Crystal record: Hg4SeTeS2 (Pmm2)

Hg4SeTeS2 was built from Hg4SeTe3 (Pmm2; itself made from Cd4SeTe3 by substitution) by replacing 66.7% of the Te by S in an ordered pattern.

Structure relaxed by PBEsol in the program VASP. Relaxed separately: the machine-learned potential PET-OMat-S.

Computing times, on virtual CPUs of a shared server
Method | k-points | One run
PBEsol (VASP) | 6×3×4 | 2 min on 1 CPU
PET-OMat-S | n/a | under 1 s on 1 CPU
One run is the wall time to compute the 8-atom cell from scratch, at fixed geometry with those k-points, plus any analysis of its bands, orbitals and charges, which differs between methods.

The formation energy's elemental references include the S8 molecule.

The crystal is orthorhombic (Pmm2). Its primitive cell in fractional coordinates:
a, b, c = 4.32, 8.647, 6.106 Å; α, β, γ = 90°, 90°, 90°
Se 0.5 0 0.7489
S 0 0.7574 0.2496
S 0 0.2426 0.2496
Te 0.5 0.5 0.751
Hg 0 0 0.0015
Hg 0.5 0.7585 0.48
Hg 0 0.5 0.0394
Hg 0.5 0.2415 0.48

Property | Method and value
Formation energy (eV/atom) | PBEsol gives −0.154, PET-OMat-S gives −0.135
Volume per atom (Å³) | PBEsol gives 28.52, PET-OMat-S gives 30.29
Bulk modulus (GPa) | PBEsol gives 52, PET-OMat-S gives 42

It has no band gap in PBEsol.

At 0 K, PBEsol finds no imaginary vibration at the zone centre. Its PBEsol energy of mixing from Hg4SeTe3 and Hg4SeS3 in the Pmm2 structure is +15 meV/atom.